Computed properties of Sc2In2Ga3N7 (R3m)

Sc2In2Ga3N7 was modelled from Sc2In2Al3N7 (R3m; itself made from ScN by substitution) by replacing Al by Ga.

How was it computed?
The geometry is from r2SCAN (500 eV cutoff) under symmetry constraints. Single-point runs followed with the hybrid HSE06. Values from PBEsol follow a separate relaxation.

Computing times, on virtual CPUs of a shared AMD EPYC server
Method | k-points | One run
r2SCAN | 9×9×9 | 2.9 min on 1 CPU
PBEsol | 9×9×9 | 2 min on 1 CPU
r2SCAN+D3(BJ)-ATM | 9×9×9 | 1.8 min on 1 CPU
revPBE0 | 5×5×5 | 1.9 min on 2 CPUs
HSE06 | 5×5×5 | 89 s on 2 CPUs
One run is the wall time to compute the 14-atom cell from scratch, at fixed geometry with those k-points, plus any analysis of its bands, orbitals and charges, which differs between methods. Semilocal runs correct the energies, forces and stresses of HSE06 for a coarse k-mesh, and a single run's time leaves them out.

A machine-learned potential finds that this structure, once disturbed, distorts and gains at least 38 meV per atom. The HSE06 k-mesh is coarse, which can put its gap about 0.05 eV off.

Where are the atoms?
Trigonal, R3m (No. 160, hexagonal axes), with a = 3.137 Å, c = 53.591 Å
N 3a (0, 0, 0.6439), 3a (0, 0, 0.9292), 3a (0, 0, 0.2103), 3a (0, 0, 0.4994), 3a (0, 0, 0.7886), 3a (0, 0, 0.0694), 3a (0, 0, 0.3589)
Ga 3a (0, 0, 0.8552), 3a (0, 0, 0.1438), 3a (0, 0, 0.7142)
Sc 3a (0, 0, 0.0018), 3a (0, 0, 0.2862)
In 3a (0, 0, 0.5700), 3a (0, 0, 0.4291)

What is known of its stability?
At 0 K, PBEsol finds it unstable, with imaginary vibration at the zone centre (down to 61i cm⁻¹).

What does the calculation predict?
Property | Method and value
Band gap (eV) | r2SCAN gives 1.24, HSE06 gives 1.93, PBEsol gives 0.73
Formation energy (eV/atom) | r2SCAN gives −0.630, PBEsol gives −0.564
Volume per atom (Å³) | r2SCAN gives 10.88, PBEsol gives 10.80
Harmonic-mean electron mass (m_e) | r2SCAN gives 0.320, HSE06 gives 0.310, PBEsol gives 0.279

In r2SCAN the gap is indirect; the valence edge is mainly N p; the conduction edge is mainly Sc d and Ga s. revPBE0 typically makes a semiconductor's gap 0.6 eV too wide. The hybrid revPBE0 in a DFT program disagrees on the band gap, giving 2.67 eV.